Computed properties of Rh2AlIn (Fm-3m)

Rh2AlIn was built from RhIn (Pm-3m) by making a 1 + 1 superlattice of In and Al (111) planes.

Method
The geometry is from r2SCAN (VASP, 450 eV cutoff) under symmetry constraints. Single-point runs followed with the hybrid HSE06 (VASP) and RPA@r2SCAN (VASP). Values from PBEsol (Quantum ESPRESSO) follow a separate relaxation.

Computing times, on virtual CPUs of a shared Intel Xeon server
Method | k-points | One run
r2SCAN (VASP) | 13×13×13 | not given
r2SCAN (GPAW) | 13×13×13 | 2.2 min on 4 CPUs
PBEsol (Quantum ESPRESSO) | 13×13×13 | not given
OFR2 (VASP) | 13×13×13 | not given
r2SCAN+rVV10 (VASP) | 13×13×13 | not given
HSE06 (VASP) | 12×12×12 | not given
RPA@r2SCAN (VASP) | n/a | not given
PBEsol+DMFT (w2dynamics) | 16×16×16 | not given
One run is the wall time to compute the 4-atom cell from scratch, at fixed geometry with those k-points, plus any analysis of its bands, orbitals and charges, which differs between methods. HSE06 (VASP) takes its exact exchange from every second k-point along each axis. The RPA's time for a cell covers about twenty starts of its program, on the primitive cell and several k-meshes, which count as one run. DMFT's k-points and times are for primitive cells, which can have fewer atoms, and one run covers its bands and all the iterations of its loop.

The RPA's numerical error is about 5 meV per atom in a crystal with a clear gap and 15 in one without, or at times three times that, so it doesn't resolve smaller differences. HSE06 tends to make a metal's bands too wide and its moments too large, so a GGA is often nearer to measurement. The density of states is a broadened average over interpolated bands, and can be 20% or more from the value at the Fermi level itself.

Structure
data_Rh2AlIn
_symmetry_space_group_name_H-M 'Fm-3m'
_symmetry_Int_Tables_number 225
_cell_length_a 6.21
_cell_length_b 6.21
_cell_length_c 6.21
_cell_angle_alpha 90
_cell_angle_beta 90
_cell_angle_gamma 90
loop_
_atom_site_label
_atom_site_fract_x
_atom_site_fract_y
_atom_site_fract_z
Rh1 0.25 0.25 0.25
Al1 0 0 0
In1 0 0 0.5

Properties
Formation energy (eV/atom): r2SCAN gives −0.746, PBEsol gives −0.674, RPA@r2SCAN gives −0.712
Volume per atom (Å³): r2SCAN gives 14.97, PBEsol gives 14.81
Density of states within 0.4 eV of E_F (states/eV per atom): r2SCAN gives 0.43, HSE06 gives 0.32, PBEsol gives 0.46

It has no band gap in r2SCAN, and the states at the Fermi level are mainly Rh d. It has none in HSE06 either. Dynamical mean-field theory (PBEsol+DMFT in w2dynamics; U = 4.5 eV and J = 0.67 eV on Rh d) describes the paramagnet at 600 K. Such results depend on U and J. The paramagnet is a Fermi liquid. It has a mass enhancement of 1.1 and no large unscreened d moment.

Stability
At 0 K, the machine-learned potential MACE-MPA-0 finds no imaginary vibration in a supercell of 32 atoms.